Relaxed structures: Ta2Mo

In Ta2Mo, one Mo atom in 8 was replaced by Mn or W. All runs used one cell of 24 atoms, in which the atoms and the lattice relaxed.

Ta2Mo (P4/nmm), relaxed in PBEsol (VASP):
{"group": "P4/nmm", "origin": 2, "cell": {"a": 3.21, "c": 9.789}, "sites": [["Mo", "2c", 0.25, 0.25, 0.4223], ["Ta", "2c", 0.25, 0.25, 0.0857], ["Ta", "2c", 0.25, 0.25, 0.7416]]}

Mn substituting for Mo in Ta2Mo (P4/nmm), 1 in 8, relaxed in r2SCAN (VASP):
{"group": "I4mm", "cell": {"a": 6.433, "c": 19.735}, "sites": [["Mn", "2a", 0, 0, 0.2102], ["Mo", "2a", 0, 0, 0.7114], ["Mo", "4b", 0, 0.5, 0.2116], ["Mo", "8c", 0.2484, 0.2484, 0.2877], ["Ta", "2a", 0, 0, 0.0429], ["Ta", "2a", 0, 0, 0.3687], ["Ta", "2a", 0, 0, 0.5439], ["Ta", "2a", 0, 0, 0.8708], ["Ta", "4b", 0, 0.5, 0.0435], ["Ta", "4b", 0, 0.5, 0.3703], ["Ta", "8c", 0.2468, 0.2468, 0.1307], ["Ta", "8c", 0.2498, 0.2498, 0.4569]]}

Mn substituting for Mo in Ta2Mo (P4/nmm), 1 in 8, relaxed in PBEsol (VASP):
{"group": "I4mm", "cell": {"a": 6.394, "c": 19.523}, "sites": [["Mn", "2a", 0, 0, 0.2103], ["Mo", "2a", 0, 0, 0.7111], ["Mo", "4b", 0, 0.5, 0.2113], ["Mo", "8c", 0.2485, 0.2485, 0.288], ["Ta", "2a", 0, 0, 0.0429], ["Ta", "2a", 0, 0, 0.369], ["Ta", "2a", 0, 0, 0.5437], ["Ta", "2a", 0, 0, 0.871], ["Ta", "4b", 0, 0.5, 0.0433], ["Ta", "4b", 0, 0.5, 0.3706], ["Ta", "8c", 0.2472, 0.2472, 0.1303], ["Ta", "8c", 0.2498, 0.2498, 0.457]]}

W substituting for Mo in Ta2Mo (P4/nmm), 1 in 8, relaxed in r2SCAN (VASP):
{"group": "I4mm", "cell": {"a": 6.462, "c": 19.791}, "sites": [["Mo", "2a", 0, 0, 0.7114], ["Mo", "4b", 0, 0.5, 0.2113], ["Mo", "8c", 0.2498, 0.2498, 0.7887], ["Ta", "2a", 0, 0, 0.0436], ["Ta", "2a", 0, 0, 0.3702], ["Ta", "2a", 0, 0, 0.5427], ["Ta", "2a", 0, 0, 0.8706], ["Ta", "4b", 0, 0.5, 0.0429], ["Ta", "4b", 0, 0.5, 0.3706], ["Ta", "8c", 0.2496, 0.2496, 0.6294], ["Ta", "8c", 0.25, 0.25, 0.957], ["W", "2a", 0, 0, 0.2118]]}

W substituting for Mo in Ta2Mo (P4/nmm), 1 in 8, relaxed in PBEsol (VASP):
{"group": "I4mm", "cell": {"a": 6.421, "c": 19.588}, "sites": [["Mo", "2a", 0, 0, 0.7112], ["Mo", "4b", 0, 0.5, 0.2111], ["Mo", "8c", 0.2498, 0.2498, 0.7889], ["Ta", "2a", 0, 0, 0.0434], ["Ta", "2a", 0, 0, 0.3706], ["Ta", "2a", 0, 0, 0.5425], ["Ta", "2a", 0, 0, 0.8709], ["Ta", "4b", 0, 0.5, 0.0427], ["Ta", "4b", 0, 0.5, 0.3709], ["Ta", "8c", 0.2495, 0.2495, 0.629], ["Ta", "8c", 0.25, 0.25, 0.9572], ["W", "2a", 0, 0, 0.2115]]}
